Relaxed structures: Hf3Ti3N4

Hydrostatic pressure was applied to Hf3Ti3N4. The atoms and the lattice relaxed at each pressure.

Hf3Ti3N4 (R32), at 4 GPa, relaxed in r2SCAN (VASP):
{"group": "R32", "cell": {"a": 5.357, "c": 14.842}, "sites": [["Hf", "9d", 0, 0.6733, 0], ["N", "6c", 0, 0, 0.0934], ["N", "6c", 0, 0, 0.4149], ["Ti", "9e", 0, 0.3236, 0.5]]}

Hf3Ti3N4 (R32), at 4 GPa, relaxed in PBEsol (VASP):
{"group": "R32", "cell": {"a": 5.321, "c": 14.746}, "sites": [["Hf", "9d", 0, 0.6736, 0], ["N", "6c", 0, 0, 0.0941], ["N", "6c", 0, 0, 0.4153], ["Ti", "9e", 0, 0.323, 0.5]]}

Hf3Ti3N4 (R32), at 8 GPa, relaxed in r2SCAN (VASP):
{"group": "R32", "cell": {"a": 5.329, "c": 14.766}, "sites": [["Hf", "9d", 0, 0.673, 0], ["N", "6c", 0, 0, 0.0935], ["N", "6c", 0, 0, 0.4151], ["Ti", "9e", 0, 0.324, 0.5]]}

Hf3Ti3N4 (R32), at 8 GPa, relaxed in PBEsol (VASP):
{"group": "R32", "cell": {"a": 5.293, "c": 14.67}, "sites": [["Hf", "9d", 0, 0.6733, 0], ["N", "6c", 0, 0, 0.0941], ["N", "6c", 0, 0, 0.4155], ["Ti", "9e", 0, 0.3235, 0.5]]}

Hf3Ti3N4 (R32), at 16 GPa, relaxed in r2SCAN (VASP):
{"group": "R32", "cell": {"a": 5.278, "c": 14.624}, "sites": [["Hf", "9d", 0, 0.6724, 0], ["N", "6c", 0, 0, 0.0937], ["N", "6c", 0, 0, 0.4154], ["Ti", "9e", 0, 0.3249, 0.5]]}

Hf3Ti3N4 (R32), at 16 GPa, relaxed in PBEsol (VASP):
{"group": "R32", "cell": {"a": 5.243, "c": 14.532}, "sites": [["Hf", "9d", 0, 0.6727, 0], ["N", "6c", 0, 0, 0.0943], ["N", "6c", 0, 0, 0.4159], ["Ti", "9e", 0, 0.3244, 0.5]]}
